Monoclinic C5OsSe5 from first principles

This crystal was built from C5FeO5 (C2/c) by replacing O by Se, then replacing Fe by Os.

Method
Our DFT code relaxed the cell in r2SCAN+rVV10, with our DFT code's soft PAW datasets, plane waves to 500 eV, Gaussian smearing of 0.02 eV. That geometry also served for G0W0@r2SCAN (VASP). A copy was also relaxed with rVV10 (our DFT code).

Computing times, on virtual CPUs of a shared AMD EPYC server
Method | k-points | One run
r2SCAN+rVV10 (our DFT code) | 3×3×2 | 70 s on 2 CPUs
r2SCAN+rVV10 (VASP) | 3×3×2 | not given
rVV10 (our DFT code) | 3×3×2 | 40 s on 2 CPUs
r2SCAN (our DFT code) | 3×3×2 | 37 s on 2 CPUs
SCAN+rVV10 (VASP) | 3×3×2 | not given
r2SCAN0 (VASP) | 2×2×1 | not given
HSE06 (VASP) | 2×2×2 | not given
G0W0@r2SCAN (VASP) | 2×2×1 | not given
evGW0@r2SCAN (VASP) | 2×2×1 | not given
One run is the wall time to compute the 22-atom cell from scratch, at fixed geometry with those k-points, plus any analysis of its bands, orbitals and charges, which differs between methods. Semilocal runs correct the energies, forces and stresses of HSE06 (VASP) for a coarse k-mesh, and a single run's time leaves them out.

A machine-learned potential finds that this structure, once disturbed, distorts and gains at least 6 meV per atom. The G0W0@r2SCAN gap is rough, as its basis and k-mesh aren't fully converged. Spin-orbit coupling is left out of the properties listed below, though the crystal holds Os. The formation energy's elemental references include diamond-cubic C.

Structure
The crystal is monoclinic, C2/c (No. 15), with a = 13.718 Å, b = 7.817 Å, c = 11.476 Å, β = 114.1°. Its sites are C 8f (0.1077, 0.146, 0.1795), 4e (0, 0.082, 3/4), 8f (0.0829, 0.291, 0.3986); Se 8f (0.1920, 0.114, 0.1093), 8f (0.1486, 0.602, 0.0368), 4e (0, 0.702, 1/4); Os 4e (0, 0.163, 1/4).

Properties
Property | r2SCAN+rVV10 | G0W0@r2SCAN | rVV10
Band gap (eV) | 1.17 | 2.09 | 0.87
Formation energy (eV/atom) | 1.002 | n/a | 0.942
Volume per atom (Å³) | 25.54 | n/a | 25.28
Harmonic-mean electron mass (m_e) | 1.851 | n/a | 1.794

In r2SCAN+rVV10 the gap is indirect; the conduction edge is mainly C p and Se p. The self-consistent evGW0@r2SCAN in the program VASP gives a band gap of 2.26 eV.

Stability
At 0 K, rVV10 finds no imaginary vibration at the zone centre. In r2SCAN+rVV10 it is unstable against its elements.